Relaxed structures: HfZrTa2Se8

Sheets with different numbers of (100) layers were taken from layered HfZrTa2Se8, stacked as in the bulk. Indices refer to the conventional cell of the ordered crystal (C2/m). Each sheet stands free in vacuum, and its atoms and in-plane lattice relaxed.

HfZrTa2Se8 (C2/m), relaxed in rVV10:
{"group": "C2/m", "cell": {"a": 14.034, "b": 3.654, "c": 12.726, "beta": 117.12}, "sites": [["Hf", "2c", 0, 0, 0.5], ["Se", "4i", 0.1275, 0, 0.7351], ["Se", "4i", 0.1294, 0.5, 0.4777], ["Se", "4i", 0.133, 0, 0.2366], ["Se", "4i", 0.1336, 0.5, 0.9796], ["Ta", "4i", 0.0008, 0.5, 0.2441], ["Zr", "2a", 0, 0, 0]]}

A sheet of HfZrTa2Se8 (C2/m), 1 layer, relaxed in r2SCAN+D3(BJ):
12
Lattice="3.6181 0 0 0 12.5972 0 0 0 16.3386" pbc="T T F"
Se 1.809 1.112 6.529
Se 0 10.449 6.549
Se 0 4.145 6.608
Se 1.809 7.397 6.582
Zr 0 0 8.169
Ta 1.809 3.08 8.176
Hf 0 6.299 8.169
Ta 1.809 9.518 8.163
Se 0 8.452 9.731
Se 0 2.148 9.79
Se 1.809 5.2 9.756
Se 1.809 11.485 9.81

A sheet of HfZrTa2Se8 (C2/m), 1 layer, relaxed in rVV10:
12
Lattice="3.6577 0 0 0 12.7289 0 0 0 16.3386" pbc="T T F"
Se 1.829 1.111 6.495
Se 0 10.562 6.514
Se 0 4.184 6.58
Se 1.829 7.476 6.556
Zr 0 0 8.169
Ta 1.829 3.095 8.174
Hf 0 6.364 8.169
Ta 1.829 9.634 8.165
Se 0 2.167 9.824
Se 1.829 5.252 9.783
Se 0 8.544 9.758
Se 1.829 11.617 9.844

A sheet of HfZrTa2Se8 (C2/m), 2 layers, relaxed in r2SCAN+D3(BJ):
24
Lattice="3.6121 0 0 0 12.5834 0 0 0 22.5837" pbc="T T F"
Se 1.806 1.119 6.537
Se 0 4.143 6.613
Se 1.806 7.394 6.585
Se 0 10.437 6.557
Ta 1.806 3.086 8.193
Hf 0 6.294 8.17
Ta 1.806 9.504 8.18
Zr 0 12.582 8.171
Se 0 8.439 9.745
Se 0 2.141 9.799
Se 1.806 5.197 9.761
Se 1.806 11.477 9.812
Se 1.806 0.982 12.839
Se 0 4.223 12.823
Se 1.806 7.28 12.785
Se 0 10.527 12.772
Hf 1.806 3.126 14.414
Ta 0 6.335 14.391
Zr 1.806 9.422 14.413
Ta 0 12.5 14.404
Se 0 2.027 15.999
Se 1.806 5.278 15.97
Se 0 8.301 16.047
Se 1.806 11.568 16.027

A sheet of HfZrTa2Se8 (C2/m), 2 layers, relaxed in rVV10:
24
Lattice="3.655 0 0 0 12.7247 0 0 0 22.5837" pbc="T T F"
Se 1.827 1.122 6.492
Se 1.827 7.478 6.545
Se 0 10.556 6.511
Se 0 4.181 6.576
Ta 1.827 3.104 8.184
Hf 0 6.363 8.154
Ta 1.827 9.627 8.171
Zr 0 12.723 8.158
Se 0 2.157 9.827
Se 1.827 5.255 9.776
Se 0 8.534 9.761
Se 1.827 11.616 9.834
Se 0 10.635 12.749
Se 1.827 0.993 12.823
Se 0 4.272 12.807
Se 1.827 7.369 12.757
Hf 1.827 3.164 14.43
Ta 0 6.423 14.399
Zr 1.827 9.528 14.426
Ta 0 12.624 14.413
Se 0 2.049 16.039
Se 1.827 5.345 16.008
Se 0 8.405 16.092
Se 1.827 11.695 16.073
